Relaxed structures: HfTiCr4

A uniaxial stress strained HfTiCr4 along [100]. Positive strain is tensile. Indices refer to the conventional cell of the ordered crystal (Pmma). On the cubic axes of the simpler crystal in which Hf and Ti aren't told apart, [100] is of the type <110>. The atoms and the rest of the lattice relaxed, so that the only stress is the imposed one.

HfTiCr4 (Pmma), relaxed in r2SCAN:
{"group": "Pmma", "cell": {"a": 4.913, "b": 4.905, "c": 6.942}, "sites": [["Cr", "2a", 0, 0, 0], ["Cr", "2d", 0, 0.5, 0.5], ["Cr", "4k", 0.25, 0.2531, 0.2451], ["Hf", "2e", 0.25, 0, 0.6285], ["Ti", "2f", 0.25, 0.5, 0.8787]]}

HfTiCr4 (Pmma), relaxed in PBEsol:
{"group": "Pmma", "cell": {"a": 4.88, "b": 4.872, "c": 6.896}, "sites": [["Cr", "2a", 0, 0, 0], ["Cr", "2d", 0, 0.5, 0.5], ["Cr", "4k", 0.25, 0.2532, 0.245], ["Hf", "2e", 0.25, 0, 0.6285], ["Ti", "2f", 0.25, 0.5, 0.8788]]}

HfTiCr4 (Pmma), relaxed in r2SCAN+rVV10:
{"group": "Pmma", "cell": {"a": 4.9, "b": 4.891, "c": 6.925}, "sites": [["Cr", "2a", 0, 0, 0], ["Cr", "2d", 0, 0.5, 0.5], ["Cr", "4k", 0.25, 0.2531, 0.2452], ["Hf", "2e", 0.25, 0, 0.6284], ["Ti", "2f", 0.25, 0.5, 0.8786]]}

HfTiCr4 (Pmma), relaxed in HSE06:
{"group": "Pmma", "cell": {"a": 4.884, "b": 4.875, "c": 6.917}, "sites": [["Cr", "2a", 0, 0, 0], ["Cr", "2d", 0, 0.5, 0.5], ["Cr", "4k", 0.25, 0.2532, 0.2444], ["Hf", "2e", 0.25, 0, 0.6286], ["Ti", "2f", 0.25, 0.5, 0.8789]]}

HfTiCr4 (Pmma), -1.5% uniaxial strain along [100], relaxed in r2SCAN:
{"group": "Pmma", "cell": {"a": 4.839, "b": 4.922, "c": 6.989}, "sites": [["Cr", "2a", 0, 0, 0], ["Cr", "2d", 0, 0.5, 0.5], ["Cr", "4k", 0.25, 0.2533, 0.245], ["Hf", "2e", 0.25, 0, 0.6287], ["Ti", "2f", 0.25, 0.5, 0.8783]]}

HfTiCr4 (Pmma), -1.5% uniaxial strain along [100], relaxed in PBEsol:
{"group": "Pmma", "cell": {"a": 4.807, "b": 4.892, "c": 6.938}, "sites": [["Cr", "2a", 0, 0, 0], ["Cr", "2d", 0, 0.5, 0.5], ["Cr", "4k", 0.25, 0.2535, 0.2449], ["Hf", "2e", 0.25, 0, 0.6288], ["Ti", "2f", 0.25, 0.5, 0.8784]]}

HfTiCr4 (Pmma), -1.5% uniaxial strain along [100], relaxed in r2SCAN+rVV10:
{"group": "Pmma", "cell": {"a": 4.827, "b": 4.911, "c": 6.969}, "sites": [["Cr", "2a", 0, 0, 0], ["Cr", "2d", 0, 0.5, 0.5], ["Cr", "4k", 0.25, 0.2533, 0.2451], ["Hf", "2e", 0.25, 0, 0.6287], ["Ti", "2f", 0.25, 0.5, 0.8783]]}

HfTiCr4 (Pmma), -1.5% uniaxial strain along [100], relaxed in HSE06:
{"group": "Pmma", "cell": {"a": 4.811, "b": 4.887, "c": 6.971}, "sites": [["Cr", "2a", 0, 0, 0], ["Cr", "2d", 0, 0.5, 0.5], ["Cr", "4k", 0.25, 0.2535, 0.2443], ["Hf", "2e", 0.25, 0, 0.6289], ["Ti", "2f", 0.25, 0.5, 0.8785]]}

HfTiCr4 (Pmma), -3% uniaxial strain along [100], relaxed in r2SCAN:
{"group": "Pmma", "cell": {"a": 4.765, "b": 4.942, "c": 7.036}, "sites": [["Cr", "2a", 0, 0, 0], ["Cr", "2d", 0, 0.5, 0.5], ["Cr", "4k", 0.25, 0.2537, 0.2448], ["Hf", "2e", 0.25, 0, 0.6291], ["Ti", "2f", 0.25, 0.5, 0.8779]]}

HfTiCr4 (Pmma), -3% uniaxial strain along [100], relaxed in PBEsol:
{"group": "Pmma", "cell": {"a": 4.734, "b": 4.914, "c": 6.983}, "sites": [["Cr", "2a", 0, 0, 0], ["Cr", "2d", 0, 0.5, 0.5], ["Cr", "4k", 0.25, 0.2539, 0.2447], ["Hf", "2e", 0.25, 0, 0.6292], ["Ti", "2f", 0.25, 0.5, 0.8779]]}

HfTiCr4 (Pmma), -3% uniaxial strain along [100], relaxed in r2SCAN+rVV10:
{"group": "Pmma", "cell": {"a": 4.753, "b": 4.931, "c": 7.014}, "sites": [["Cr", "2a", 0, 0, 0], ["Cr", "2d", 0, 0.5, 0.5], ["Cr", "4k", 0.25, 0.2536, 0.2449], ["Hf", "2e", 0.25, 0, 0.6291], ["Ti", "2f", 0.25, 0.5, 0.8778]]}

HfTiCr4 (Pmma), -3% uniaxial strain along [100], relaxed in HSE06:
{"group": "Pmma", "cell": {"a": 4.737, "b": 4.903, "c": 7.026}, "sites": [["Cr", "2a", 0, 0, 0], ["Cr", "2d", 0, 0.5, 0.5], ["Cr", "4k", 0.25, 0.2539, 0.2442], ["Hf", "2e", 0.25, 0, 0.6293], ["Ti", "2f", 0.25, 0.5, 0.878]]}

HfTiCr4 (Pmma), -4.5% uniaxial strain along [100], relaxed in r2SCAN:
{"group": "Pmma", "cell": {"a": 4.692, "b": 4.964, "c": 7.084}, "sites": [["Cr", "2a", 0, 0, 0], ["Cr", "2d", 0, 0.5, 0.5], ["Cr", "4k", 0.25, 0.2541, 0.2446], ["Hf", "2e", 0.25, 0, 0.6296], ["Ti", "2f", 0.25, 0.5, 0.8773]]}

HfTiCr4 (Pmma), -4.5% uniaxial strain along [100], relaxed in PBEsol:
{"group": "Pmma", "cell": {"a": 4.66, "b": 4.937, "c": 7.028}, "sites": [["Cr", "2a", 0, 0, 0], ["Cr", "2d", 0, 0.5, 0.5], ["Cr", "4k", 0.25, 0.2543, 0.2443], ["Hf", "2e", 0.25, 0, 0.6296], ["Ti", "2f", 0.25, 0.5, 0.8774]]}

HfTiCr4 (Pmma), -4.5% uniaxial strain along [100], relaxed in r2SCAN+rVV10:
{"group": "Pmma", "cell": {"a": 4.68, "b": 4.953, "c": 7.06}, "sites": [["Cr", "2a", 0, 0, 0], ["Cr", "2d", 0, 0.5, 0.5], ["Cr", "4k", 0.25, 0.254, 0.2446], ["Hf", "2e", 0.25, 0, 0.6295], ["Ti", "2f", 0.25, 0.5, 0.8773]]}

HfTiCr4 (Pmma), -4.5% uniaxial strain along [100], relaxed in HSE06:
{"group": "Pmma", "cell": {"a": 4.664, "b": 4.924, "c": 7.082}, "sites": [["Cr", "2a", 0, 0, 0], ["Cr", "2d", 0, 0.5, 0.5], ["Cr", "4k", 0.25, 0.2545, 0.2439], ["Hf", "2e", 0.25, 0, 0.63], ["Ti", "2f", 0.25, 0.5, 0.8774]]}

HfTiCr4 (Pmma), -4.5% uniaxial strain along [100], other dimensions held, relaxed in r2SCAN:
{"group": "Pmma", "cell": {"a": 4.692, "b": 4.905, "c": 6.942}, "sites": [["Cr", "2a", 0, 0, 0], ["Cr", "2d", 0, 0.5, 0.5], ["Cr", "4k", 0.25, 0.2539, 0.2445], ["Hf", "2e", 0.25, 0, 0.6289], ["Ti", "2f", 0.25, 0.5, 0.8776]]}

HfTiCr4 (Pmma), -4.5% uniaxial strain along [100], other dimensions held, relaxed in PBEsol:
{"group": "Pmma", "cell": {"a": 4.66, "b": 4.872, "c": 6.896}, "sites": [["Cr", "2a", 0, 0, 0], ["Cr", "2d", 0, 0.5, 0.5], ["Cr", "4k", 0.25, 0.2541, 0.2443], ["Hf", "2e", 0.25, 0, 0.629], ["Ti", "2f", 0.25, 0.5, 0.8776]]}

HfTiCr4 (Pmma), -4.5% uniaxial strain along [100], other dimensions held, relaxed in r2SCAN+rVV10:
{"group": "Pmma", "cell": {"a": 4.68, "b": 4.891, "c": 6.925}, "sites": [["Cr", "2a", 0, 0, 0], ["Cr", "2d", 0, 0.5, 0.5], ["Cr", "4k", 0.25, 0.2539, 0.2445], ["Hf", "2e", 0.25, 0, 0.6288], ["Ti", "2f", 0.25, 0.5, 0.8775]]}

HfTiCr4 (Pmma), -4.5% uniaxial strain along [100], other dimensions held, relaxed in HSE06:
{"group": "Pmma", "cell": {"a": 4.664, "b": 4.875, "c": 6.917}, "sites": [["Cr", "2a", 0, 0, 0], ["Cr", "2d", 0, 0.5, 0.5], ["Cr", "4k", 0.25, 0.2543, 0.2438], ["Hf", "2e", 0.25, 0, 0.629], ["Ti", "2f", 0.25, 0.5, 0.8776]]}
